Relaxed structures from a DFT study of Si on O's site in TiO2 (P42/mnm)

They can include metastable forms and reference structures, such as a clean host or a free molecule. Learned potentials proposed many of the starting structures, and made any amorphous part.

A periodic cell (O51SiTi26, charge +4), relaxed in r2SCAN:
78
Lattice="9.1927 0 -2.9531 0 4.5963 -8.8593 4.5963 9.1927 0" pbc="T T T"
Si 9.344 6.827 -11.37
O 8.471 5.675 -10.439
O 9.997 8.089 -10.435
Ti 6.681 6.901 -10.283
O 8.297 10.077 -10.314
Ti 11.487 11.456 -10.275
O 10.093 12.874 -10.347
Ti 4.602 4.537 -8.876
O 6.012 5.947 -8.855
O 3.185 7.758 -8.868
O 7.765 7.78 -8.872
O 10.62 10.536 -8.872
O 5.986 10.611 -8.866
O 7.824 12.36 -8.874
O 12.394 12.417 -8.893
Ti 4.604 13.458 -8.911
Ti 9.303 4.628 -8.817
Ti 9.141 9.127 -8.809
Ti 4.631 9.251 -8.818
O 0.955 3.708 -7.389
O 5.515 3.667 -7.386
O 3.716 5.461 -7.397
O 8.332 5.485 -7.394
Ti 6.97 6.838 -7.362
O 10.076 8.248 -7.392
O 5.478 8.273 -7.392
O 3.707 10.086 -7.382
O 8.307 10.062 -7.404
O 12.927 10.126 -7.394
Ti 6.982 11.508 -7.387
Ti 11.519 11.496 -7.424
Ti 2.606 6.946 -7.281
Ti 11.467 6.86 -7.346
O 3.236 3.174 -5.909
O 7.807 3.16 -5.905
Ti 4.668 4.544 -5.891
Ti 9.186 4.461 -5.886
O 1.475 5.996 -5.939
O 5.997 5.99 -5.917
O 10.616 5.963 -5.9
O 7.787 7.797 -5.916
Ti 9.206 9.147 -5.886
Ti 4.688 9.216 -5.919
O 10.615 10.548 -5.919
O 6.027 10.595 -5.927
O 3.231 7.841 -5.836
Ti 2.328 2.233 -4.464
Ti 6.805 2.22 -4.472
O 0.927 3.696 -4.452
O 3.724 5.489 -4.451
O 8.275 5.509 -4.501
Ti 11.497 6.872 -4.486
Ti 6.824 6.954 -4.455
O 8.345 0.892 -4.366
O 5.541 3.685 -4.407
O 10.062 3.676 -4.358
O 5.515 8.321 -4.415
O 10.09 8.276 -4.425
O 8.302 10.074 -4.433
O 3.209 3.215 -2.969
Ti 4.585 4.69 -2.965
Ti 9.149 4.898 -3.022
O 6.008 5.991 -2.958
O 7.827 7.746 -2.966
Ti 4.563 9.293 -2.964
O 1.404 1.439 -2.943
O 5.994 1.386 -2.946
O 7.963 3.096 -2.95
O 10.603 6.001 -2.947
O 3.194 7.801 -2.942
O 12.377 7.758 -2.947
Ti 9.176 9.13 -2.945
Ti 2.413 2.37 -1.561
O 3.662 0.882 -1.453
O 5.488 3.705 -1.49
O 3.697 5.494 -1.471
Ti 6.91 6.868 -1.489
O 5.56 8.302 -1.52

A periodic cell (O51SiTi26, charge +6), relaxed in r2SCAN:
78
Lattice="9.1927 0 -2.9531 0 4.5963 -8.8593 4.5963 9.1927 0" pbc="T T T"
O 10.065 8.212 -10.387
O 10.023 12.875 -10.352
O 8.333 5.422 -10.338
Ti 6.995 6.778 -10.344
O 8.352 10.127 -10.273
Ti 11.473 11.337 -10.307
O 1.407 5.898 -8.936
O 5.983 5.965 -8.885
O 7.804 7.756 -8.863
O 3.21 7.936 -8.891
Ti 9.28 9.013 -8.877
O 10.643 10.5 -8.856
O 12.373 12.333 -8.878
Ti 9.282 4.501 -8.822
Ti 4.908 9.215 -8.817
O 6.117 10.613 -8.831
O 7.819 12.482 -8.833
Ti 4.826 4.419 -8.693
Ti 4.574 13.537 -8.73
Ti 2.398 6.882 -7.513
O 3.768 5.501 -7.438
O 8.328 5.503 -7.432
Ti 6.864 6.877 -7.405
O 12.946 10.031 -7.35
O 3.793 10.128 -7.402
O 8.359 10.097 -7.418
Ti 11.602 11.404 -7.387
O 5.516 12.789 -7.352
O 5.538 3.617 -7.291
O 10.085 8.187 -7.349
O 5.528 8.273 -7.339
Ti 7.026 11.479 -7.327
Ti 9.027 4.639 -5.99
O 1.468 5.911 -5.962
O 3.178 7.776 -5.953
Ti 9.153 9.225 -6.001
O 7.782 3.169 -5.898
Ti 4.518 4.682 -5.86
O 6.059 5.965 -5.899
O 7.803 7.801 -5.933
Ti 4.616 9.29 -5.929
O 10.65 10.495 -5.885
O 6.07 10.573 -5.857
O 3.204 3.22 -5.833
O 10.74 5.665 -5.717
Ti 2.334 6.83 -4.589
O 5.522 3.684 -4.477
Ti 6.973 6.903 -4.494
Ti 11.495 6.972 -4.464
O 5.505 8.222 -4.48
O 10.059 8.187 -4.49
O 8.503 1.042 -4.413
Ti 2.37 2.249 -4.361
Ti 6.783 2.278 -4.447
O 9.927 3.453 -4.415
O 0.865 3.636 -4.38
O 8.347 5.516 -4.421
O 3.8 5.551 -4.388
O 8.342 10.103 -4.393
O 10.722 5.748 -3.053
Ti 4.628 8.908 -3.053
Ti 9.336 9.055 -3.097
O 7.755 3.193 -2.956
Ti 4.937 4.63 -2.978
O 3.142 7.767 -2.981
O 12.302 7.789 -2.955
O 1.408 1.312 -2.861
O 5.992 1.342 -2.948
O 3.242 3.325 -2.93
O 6.137 6.011 -2.937
O 7.795 7.906 -2.93
Ti 9.014 4.647 -2.848
Si 0.762 1.821 -1.468
O 5.579 3.696 -1.467
Ti 2.518 4.199 -1.533
O 3.827 5.534 -1.473
O 5.443 8.194 -1.464
Ti 6.998 7.023 -1.448

A periodic cell (O51SiTi26, charge +5, atomic moments summing to 0.6 μB), relaxed in r2SCAN:
78
Lattice="9.1927 0 -2.9531 0 4.5963 -8.8593 4.5963 9.1927 0" pbc="T T T"
O 8.633 5.711 -10.597
O 9.947 7.977 -10.582
Ti 6.699 6.924 -10.297
O 8.324 10.077 -10.284
O 10.074 12.836 -10.342
Ti 11.483 11.445 -10.231
Ti 4.638 4.516 -8.861
O 6.044 5.917 -8.866
O 7.782 7.743 -8.878
O 3.182 7.765 -8.855
O 10.634 10.494 -8.857
O 5.998 10.595 -8.865
O 7.813 12.367 -8.864
O 12.367 12.42 -8.883
Ti 4.586 13.384 -8.851
Ti 9.324 4.684 -8.846
O 10.661 6 -8.849
Ti 9.139 9.085 -8.804
Ti 4.625 9.249 -8.816
O 5.494 3.67 -7.366
O 3.68 5.486 -7.415
O 8.327 5.463 -7.367
Ti 6.901 6.867 -7.365
O 10.072 8.229 -7.379
O 5.489 8.265 -7.381
O 8.318 10.035 -7.418
O 3.733 10.095 -7.369
O 12.955 10.135 -7.362
Ti 6.981 11.465 -7.399
Ti 11.53 11.478 -7.407
O 0.945 3.662 -7.348
Ti 11.491 6.908 -7.297
Ti 2.507 6.987 -7.264
Ti 9.13 4.485 -5.957
O 3.227 3.185 -5.924
O 7.776 3.168 -5.889
Ti 4.582 4.612 -5.938
O 10.644 5.916 -5.884
O 6 5.985 -5.906
O 7.777 7.791 -5.917
O 3.202 7.869 -5.853
Ti 9.202 9.145 -5.87
Ti 4.684 9.228 -5.898
O 10.635 10.519 -5.911
O 6.052 10.568 -5.917
Ti 2.338 2.269 -4.481
Ti 6.677 2.315 -4.465
O 0.907 3.689 -4.473
O 8.326 5.506 -4.5
Ti 6.872 6.924 -4.455
Ti 11.479 6.867 -4.48
O 5.465 3.687 -4.422
O 3.735 5.544 -4.442
O 10.065 8.239 -4.422
O 5.513 8.316 -4.379
O 8.33 10.092 -4.431
O 8.619 1.119 -4.191
O 9.937 3.401 -4.208
O 1.471 1.418 -2.953
Si 9.201 2.289 -2.965
O 7.783 3.195 -2.96
O 3.192 3.279 -2.998
Ti 4.591 4.741 -2.958
Ti 9.162 4.902 -2.97
O 6.042 5.968 -2.955
O 7.826 7.748 -2.958
Ti 4.678 9.31 -2.961
O 6.031 1.339 -2.95
O 10.636 5.948 -2.943
O 12.331 7.769 -2.937
O 3.178 7.852 -2.897
Ti 9.195 9.132 -2.946
Ti 2.53 2.372 -1.583
O 3.698 0.886 -1.457
O 5.456 3.67 -1.487
O 3.721 5.515 -1.455
Ti 6.926 6.891 -1.485
O 5.541 8.274 -1.509

A periodic cell (O51SiTi26, charge +6), relaxed in r2SCAN:
78
Lattice="9.1927 0 -2.9531 0 4.5963 -8.8593 4.5963 9.1927 0" pbc="T T T"
Si 9.138 6.817 -11.097
O 8.378 5.539 -10.419
O 9.972 8.064 -10.447
O 8.267 10.033 -10.363
O 10.067 12.854 -10.375
Ti 6.507 6.833 -10.296
Ti 11.467 11.511 -10.286
O 1.092 5.988 -8.959
O 7.747 7.707 -8.98
Ti 4.591 4.429 -8.886
O 10.586 6.001 -8.938
O 3.165 7.749 -8.894
Ti 4.568 9.208 -8.902
O 10.587 10.515 -8.902
O 5.927 10.616 -8.895
O 7.753 12.345 -8.906
O 12.368 12.393 -8.864
O 5.934 5.923 -8.834
Ti 9.134 9.172 -8.824
Ti 4.775 13.326 -8.769
Ti 9.197 4.597 -8.732
O 5.474 3.622 -7.39
O 3.669 5.419 -7.435
O 8.29 5.464 -7.371
Ti 11.376 6.839 -7.393
Ti 6.946 6.9 -7.425
O 5.479 8.283 -7.447
O 10.047 8.252 -7.426
O 8.275 10.014 -7.422
O 3.679 10.099 -7.437
O 12.915 10.061 -7.422
Ti 6.996 11.438 -7.392
Ti 11.546 11.388 -7.39
Ti 2.592 6.921 -7.312
O 5.542 12.786 -7.27
Ti 4.611 4.602 -5.988
O 5.976 5.962 -5.961
Ti 4.632 9.258 -6.048
O 3.219 3.136 -5.919
O 7.819 3.071 -5.864
Ti 9.204 4.436 -5.891
O 10.587 5.985 -5.912
O 3.217 7.81 -5.896
O 7.781 7.752 -5.936
Ti 9.2 9.105 -5.882
O 10.614 10.518 -5.89
O 6.016 10.554 -5.934
Ti 2.32 2.236 -4.482
Ti 6.613 2.406 -4.477
O 8.252 5.442 -4.489
O 3.644 5.494 -4.499
Ti 6.88 6.811 -4.498
Ti 11.486 6.965 -4.515
O 5.525 8.246 -4.547
O 8.271 10.051 -4.456
O 0.908 3.675 -4.447
O 5.438 3.732 -4.422
O 10.098 3.726 -4.4
O 10.042 8.247 -4.436
Ti 4.732 9.051 -3.192
O 5.99 1.336 -3.024
O 1.332 1.382 -2.963
O 7.924 2.979 -3.007
O 3.158 3.186 -2.978
Ti 4.423 4.727 -2.99
Ti 9.236 4.867 -3.04
O 5.931 5.983 -2.998
O 10.605 6.028 -2.96
O 7.763 7.731 -2.989
O 3.174 7.854 -2.97
O 12.366 7.85 -2.973
Ti 9.067 9.121 -2.961
Ti 2.337 2.285 -1.58
O 5.459 8.301 -1.554
O 3.661 0.871 -1.482
O 5.417 3.697 -1.547
O 3.646 5.52 -1.481
Ti 6.859 6.775 -1.526

A periodic cell (O51SiTi26, charge +4), relaxed in r2SCAN:
78
Lattice="9.1927 0 -2.9531 0 4.5963 -8.8593 4.5963 9.1927 0" pbc="T T T"
Ti 6.879 6.991 -10.375
O 10.07 8.271 -10.356
O 10.13 12.883 -10.385
O 8.27 5.527 -10.313
O 8.28 10.102 -10.318
Ti 11.477 11.387 -10.285
Ti 4.944 4.568 -8.867
Si 2.271 4.727 -8.865
Ti 9.296 4.676 -8.856
O 5.999 6.05 -8.863
O 10.606 6.048 -8.856
O 3.178 7.777 -8.853
O 7.805 7.822 -8.864
Ti 4.597 9.223 -8.857
O 5.946 10.639 -8.863
O 12.438 12.365 -8.898
O 7.775 12.454 -8.86
Ti 9.194 9.152 -8.835
O 10.589 10.59 -8.83
O 1.125 3.97 -7.591
O 3.507 5.344 -7.571
O 8.306 5.497 -7.426
Ti 6.92 6.95 -7.372
O 5.527 8.332 -7.39
O 10.115 8.309 -7.376
O 3.668 10.04 -7.368
O 8.282 10.085 -7.387
Ti 6.925 11.36 -7.36
Ti 11.588 11.498 -7.395
O 5.55 3.706 -7.342
Ti 2.311 7.053 -7.318
O 12.921 10.084 -7.345
O 3.19 3.182 -5.922
O 7.796 3.203 -5.898
Ti 4.518 4.579 -5.919
Ti 9.11 4.579 -5.946
O 5.94 6.038 -5.947
O 10.57 6.012 -5.912
O 3.273 7.759 -5.889
O 7.806 7.784 -5.905
Ti 4.638 9.167 -5.901
Ti 9.267 9.2 -5.866
O 10.584 10.592 -5.917
O 5.942 10.652 -5.924
O 5.47 3.733 -4.47
Ti 6.874 6.89 -4.498
O 8.26 0.928 -4.441
Ti 2.287 2.295 -4.431
Ti 6.774 2.308 -4.428
O 0.914 3.727 -4.437
O 10.073 3.69 -4.421
O 3.669 5.482 -4.438
O 8.261 5.495 -4.438
Ti 11.426 6.823 -4.433
Ti 2.328 6.913 -4.351
O 5.529 8.334 -4.405
O 10.071 8.3 -4.386
O 8.264 10.076 -4.434
O 3.255 3.157 -2.97
O 7.76 3.218 -2.973
Ti 4.588 4.64 -2.959
Ti 9.165 4.609 -2.994
O 7.777 7.773 -2.952
Ti 4.647 9.245 -2.951
Ti 9.09 9.156 -2.95
O 1.399 1.447 -2.937
O 5.936 1.435 -2.927
O 5.932 6.045 -2.946
O 10.559 5.965 -2.943
O 12.383 7.715 -2.95
O 3.24 7.774 -2.889
Ti 13.418 9.18 -2.947
Ti 2.313 2.469 -1.517
O 5.496 3.74 -1.474
O 3.644 5.45 -1.478
Ti 6.91 6.781 -1.53
O 3.507 0.747 -1.29
O 5.718 8.558 -1.268

A periodic cell (O127SiTi64, charge +4), relaxed in r2SCAN:
192
Lattice="-9.1927 -9.1927 0 9.1927 -9.1927 0 0 -9.1927 11.8124" pbc="T T T"
O -1.224 -15.276 0.01
O 3.15 -15.228 0.006
Ti 4.623 -13.744 0.01
O -3.207 -12.379 0
O 1.409 -12.369 0.009
O 5.985 -12.402 0.01
O -5.976 -10.609 0.001
O -1.392 -10.603 0.003
O 3.198 -10.588 0.009
O 7.762 -10.622 0.007
Ti 0.002 -9.194 0.012
Ti 4.566 -9.23 0.013
O -3.214 -7.794 0.006
O 1.403 -7.796 0.008
O 6.008 -7.795 0.012
O -1.413 -5.99 0.01
O 3.206 -5.992 0.007
Ti -0.008 -4.593 0.014
O 1.38 -3.175 0
Si 0.13 -16.148 0.496
O -0.755 -17.291 1.399
O 0.796 -14.882 1.401
O -3.7 -14.677 1.475
O -5.498 -12.894 1.478
O -0.908 -12.888 1.495
O 3.698 -12.889 1.486
Ti -6.86 -11.511 1.483
Ti -2.332 -11.459 1.479
Ti 2.311 -11.49 1.518
Ti 6.88 -11.496 1.529
O -8.259 -10.051 1.466
O -3.7 -10.084 1.477
O 0.9 -10.101 1.484
O 5.483 -10.107 1.486
O -5.501 -8.306 1.478
O -0.906 -8.298 1.479
O 3.702 -8.289 1.489
Ti -2.298 -6.898 1.475
Ti 2.296 -6.892 1.471
O -3.727 -5.512 1.491
O 0.9 -5.487 1.478
O -0.908 -3.688 1.483
Ti -2.524 -16.105 1.561
Ti 2.586 -16.019 1.613
O 1.458 -16.976 2.933
O -1.442 -15.185 2.945
O 1.399 -12.445 2.936
O 7.804 -10.537 2.926
Ti -0.005 -9.196 2.948
Ti 0.006 -4.592 2.949
Ti 0.086 -18.372 3.023
O -3.197 -17.029 2.984
O 3.217 -15.125 3.045
Ti -4.622 -13.766 3
Ti -0.073 -13.802 3.033
Ti 4.668 -13.74 2.975
O -7.797 -12.375 2.955
O -3.211 -12.39 2.954
O 6.013 -12.372 2.977
O -5.984 -10.593 2.957
O -1.409 -10.594 2.96
O 3.182 -10.605 2.971
Ti -4.564 -9.223 3.002
Ti 4.542 -9.229 2.964
O -3.206 -7.8 2.958
O 1.396 -7.792 2.952
O -1.403 -5.992 2.952
O 3.199 -5.987 2.951
O 0.915 -19.262 4.433
O -0.869 -17.462 4.423
O 3.695 -17.488 4.436
O -3.705 -14.691 4.431
O 0.87 -14.712 4.434
O 5.51 -14.675 4.438
O -5.499 -12.886 4.442
O -0.911 -12.903 4.433
O 3.709 -12.875 4.443
O 8.295 -12.866 4.426
Ti -6.875 -11.488 4.428
Ti -2.322 -11.499 4.419
O -3.699 -10.099 4.447
O 0.894 -10.113 4.425
O 5.492 -10.097 4.434
O -0.899 -8.297 4.432
O 3.689 -8.296 4.431
Ti -2.293 -6.905 4.41
Ti 2.297 -6.88 4.397
O 0.895 -5.487 4.43
Ti -2.274 -16.068 4.49
Ti 2.261 -16.118 4.511
Ti 2.269 -11.539 4.46
Ti 6.933 -11.439 4.469
O 1.388 -21.575 5.899
O -1.391 -19.764 5.922
O 3.191 -19.782 5.916
Ti 4.568 -18.375 5.94
O -3.198 -16.991 5.913
O 1.399 -16.989 5.943
O 5.993 -16.985 5.908
O -6.004 -15.188 5.907
O -1.408 -15.184 5.929
O 3.196 -15.184 5.92
Ti -4.586 -13.802 5.939
Ti 4.594 -13.775 5.898
Ti 9.175 -13.764 5.885
O -3.194 -12.393 5.915
O 1.391 -12.406 5.92
O 6.007 -12.374 5.905
O -1.392 -10.596 5.896
O 3.185 -10.6 5.904
Ti 0.01 -9.22 5.878
Ti 4.597 -9.206 5.895
O 1.389 -7.799 5.89
O -1.396 -5.991 5.903
Ti -0.017 -18.37 5.964
Ti 0.008 -13.8 5.967
Ti -6.928 -16.115 7.311
Ti 6.899 -16.072 7.331
O -0.904 -22.087 7.396
Ti -2.304 -20.703 7.408
Ti 2.264 -20.711 7.37
O -3.713 -19.276 7.395
O 0.892 -19.283 7.393
O -5.52 -17.481 7.382
O -0.903 -17.477 7.397
O 3.702 -17.48 7.403
Ti -2.319 -16.098 7.421
Ti 2.318 -16.071 7.433
O -8.297 -14.687 7.369
O -3.707 -14.691 7.399
O 0.898 -14.692 7.4
O 5.511 -14.689 7.388
O -5.5 -12.888 7.384
O -0.9 -12.886 7.393
O 3.707 -12.894 7.394
Ti -2.275 -11.454 7.354
Ti 2.298 -11.47 7.403
O -3.694 -10.092 7.387
O 0.902 -10.082 7.394
O -0.899 -8.293 7.37
Ti 0.003 -23.053 8.828
Ti -4.631 -18.366 8.827
O -6.006 -15.156 8.834
Ti 4.617 -13.798 8.83
O -3.204 -12.389 8.847
Ti -0.024 -9.128 8.823
O -3.211 -21.571 8.867
O 1.403 -21.591 8.875
O -1.413 -19.768 8.864
O 3.198 -19.785 8.854
Ti -0.001 -18.381 8.893
Ti 4.586 -18.409 8.876
O -3.224 -16.983 8.875
O 1.402 -16.983 8.873
O 6.012 -17.013 8.857
O -7.818 -16.946 8.874
O -1.409 -15.188 8.87
O 3.214 -15.185 8.879
O 7.808 -15.215 8.87
Ti -4.576 -13.752 8.871
Ti -0.013 -13.792 8.892
O 1.401 -12.395 8.867
O -1.404 -10.584 8.881
O 3.208 -10.602 8.863
Ti -6.824 -15.98 10.227
O -0.936 -22.052 10.286
O 3.688 -22.08 10.348
Ti 2.322 -20.657 10.298
Ti -2.354 -20.611 10.333
O -3.714 -19.257 10.334
O 0.901 -19.287 10.344
O 5.491 -19.298 10.348
O 3.706 -17.486 10.341
Ti 6.827 -16.146 10.279
O -3.717 -14.69 10.34
O 0.897 -14.684 10.35
O -0.914 -12.886 10.345
O 3.708 -12.908 10.334
Ti -2.336 -11.524 10.289
Ti 2.335 -11.547 10.331
O 0.962 -10.082 10.303
O 0.875 -23.869 10.404
O -5.571 -17.481 10.365
O -0.905 -17.485 10.35
O 8.329 -17.504 10.398
Ti -2.311 -16.085 10.356
Ti 2.301 -16.091 10.357
O 5.539 -14.694 10.359
Ti 0 -9.508 11.74
Ti -4.596 -22.966 11.797
Ti -0.051 -22.669 11.751
Ti -4.616 -18.39 11.796

A periodic cell (O127SiTi64, charge +6), relaxed in r2SCAN:
192
Lattice="-9.1927 -9.1927 0 9.1927 -9.1927 0 0 -9.1927 11.8124" pbc="T T T"
O -1.457 -15.16 0.007
O -3.226 -12.386 0.001
O 3.158 -10.591 0.023
Ti -0.037 -9.19 0.029
O -1.416 -6.02 0.006
Ti 4.541 -4.602 0.01
O -3.149 -3.209 0.015
O 1.4 -3.204 0.003
Ti -0.188 -13.722 0.099
Ti -4.359 -4.635 0.093
Ti 0.002 -0.233 0.124
Ti -4.5 -9.306 0.182
Ti 2.329 -16.067 1.447
O 0.843 -14.718 1.432
O 0.863 -10.176 1.438
O -5.506 -8.272 1.436
O -0.889 -17.517 1.463
Ti -2.293 -16.137 1.498
O -3.718 -14.722 1.46
O -5.494 -12.896 1.478
O -0.899 -12.854 1.521
O 3.764 -12.881 1.476
Ti 2.325 -11.601 1.493
Ti -6.865 -11.549 1.465
Ti -2.303 -11.511 1.483
O -8.293 -10.135 1.529
O -3.71 -10.122 1.548
O 5.485 -10.119 1.459
O -0.904 -8.321 1.484
O 3.702 -8.3 1.461
Ti -2.272 -6.947 1.472
Ti 2.277 -6.892 1.456
O -3.679 -5.539 1.53
O 0.884 -5.512 1.473
O -0.901 -3.691 1.469
Ti 6.894 -11.49 1.565
O -3.197 -17.019 2.948
O 1.403 -16.975 2.908
O -1.404 -15.214 2.944
O 3.171 -15.187 2.914
Ti -4.561 -13.857 2.942
O -7.793 -12.413 2.95
O -3.202 -12.414 2.943
O 1.413 -12.448 2.942
O -1.415 -10.6 2.948
O 3.176 -10.626 2.919
Ti 0.054 -9.265 2.933
Ti 4.591 -9.234 2.888
O 1.4 -7.826 2.946
O -1.409 -6.015 2.946
Ti -0.043 -4.593 2.914
Ti -0.017 -18.315 3.007
Ti 0.045 -13.879 3.01
Ti 4.548 -13.771 3.004
O 6.001 -12.405 2.961
O -6.01 -10.594 2.957
O 7.786 -10.588 2.968
O -3.213 -7.818 2.959
O 3.181 -6.009 2.954
Ti -4.655 -9.163 3.071
O 0.899 -19.303 4.43
Ti -2.319 -16.103 4.443
Ti 2.274 -16.103 4.445
O -3.707 -14.714 4.425
O 0.893 -14.721 4.449
O 5.486 -14.713 4.433
O -5.5 -12.903 4.408
O -0.898 -12.913 4.418
O 3.697 -12.904 4.444
O 8.299 -12.912 4.439
Ti -6.916 -11.508 4.389
Ti -2.29 -11.52 4.391
Ti 2.291 -11.5 4.442
O -3.73 -10.104 4.431
O 0.898 -10.111 4.428
O 5.464 -10.107 4.424
O -0.89 -8.302 4.4
O 3.67 -8.296 4.393
Ti -2.315 -6.907 4.402
Ti 2.28 -6.907 4.395
O 0.893 -5.529 4.404
O -0.889 -17.498 4.456
O 3.669 -17.489 4.465
Ti 6.912 -11.52 4.466
Ti 4.543 -9.171 5.781
Ti -0.033 -9.13 5.849
Ti 0.057 -4.688 5.849
O -1.415 -19.792 5.91
O 3.179 -19.819 5.936
Ti 0.041 -18.458 5.924
O -3.211 -17.014 5.897
O 1.398 -17.019 5.907
O -6.025 -15.189 5.939
O -1.406 -15.212 5.907
O 3.18 -15.202 5.9
Ti 4.622 -13.855 5.92
Ti -4.661 -13.768 5.855
Ti -0.037 -13.785 5.941
O -7.775 -12.448 5.913
O -3.195 -12.403 5.892
O 1.401 -12.413 5.902
O 5.994 -12.416 5.913
O -1.409 -10.588 5.888
O 3.184 -10.593 5.896
O -3.196 -7.825 5.907
O 1.402 -7.787 5.947
O -1.402 -6.019 5.911
Ti -4.577 -9.218 5.963
O -0.89 -22.042 7.337
Ti 2.343 -20.755 7.332
O -3.706 -19.319 7.306
O -3.674 -14.73 7.318
Ti -2.298 -11.499 7.294
O 0.897 -10.134 7.329
Ti -2.307 -20.717 7.379
O 0.864 -19.374 7.42
O -5.506 -17.47 7.419
O -0.903 -17.517 7.375
O 3.702 -17.494 7.394
Ti -6.873 -16.094 7.389
Ti -2.273 -16.141 7.369
Ti 2.278 -16.093 7.382
Ti 6.906 -16.124 7.359
O -8.347 -14.717 7.426
O 0.885 -14.705 7.383
O 5.475 -14.723 7.397
O -5.427 -12.885 7.384
O -0.901 -12.885 7.384
O 3.698 -12.896 7.378
Ti 2.315 -11.553 7.368
O -3.707 -10.119 7.396
O -0.891 -8.322 7.391
Ti -4.497 -18.505 8.672
Ti -0.005 -9.424 8.732
Ti -0.181 -22.912 8.759
O 3.158 -19.784 8.834
Ti -0.045 -18.392 8.834
O -1.416 -15.212 8.847
Ti -4.345 -13.828 8.758
Ti 4.538 -13.797 8.85
O -3.146 -12.401 8.84
O 1.4 -12.397 8.85
O -3.226 -21.582 8.856
O -1.47 -19.764 8.865
Ti 4.595 -18.379 8.867
O -7.798 -17.036 8.94
O -3.255 -17.003 8.866
O 1.383 -17.021 8.857
O 6.02 -17.032 8.881
O 3.175 -15.198 8.862
O 7.737 -15.158 8.85
O -6.015 -15.016 8.891
Ti -0.004 -13.808 8.872
O -1.436 -10.585 8.867
O 3.173 -10.544 8.865
O 1.518 -21.838 9.029
O 0.702 -24.086 10.339
Ti 2.48 -23.277 10.306
O -0.921 -22.049 10.337
O 3.809 -22.022 10.334
Ti -2.363 -20.667 10.339
Ti 2.281 -20.457 10.334
O 0.836 -19.324 10.335
O 5.461 -19.334 10.334
O -3.828 -19.199 10.335
O -0.914 -17.501 10.335
O 3.686 -17.502 10.334
O 8.489 -17.293 10.334
Si -8.438 -16.527 10.335
Ti -2.285 -16.137 10.328
Ti 2.26 -16.115 10.323
Ti 6.757 -16.036 10.334
O -3.658 -14.694 10.335
O 0.881 -14.708 10.333
O 5.462 -14.693 10.335
O -0.904 -12.892 10.333
O 3.683 -12.887 10.334
Ti -2.323 -11.506 10.338
Ti 2.302 -11.478 10.322
O 0.843 -10.143 10.332
O 1.513 -21.812 11.677
O -7.797 -17.04 11.728
O 3.163 -24.198 11.773
O -1.469 -19.763 11.807
O 7.759 -19.779 11.799
O -6.02 -19.734 11.801
Ti 4.591 -18.381 11.799
O -3.255 -17.002 11.799
O 1.383 -17.018 11.809
O 6.02 -17.035 11.785
O 3.175 -15.197 11.803
Ti -0.001 -13.796 11.797
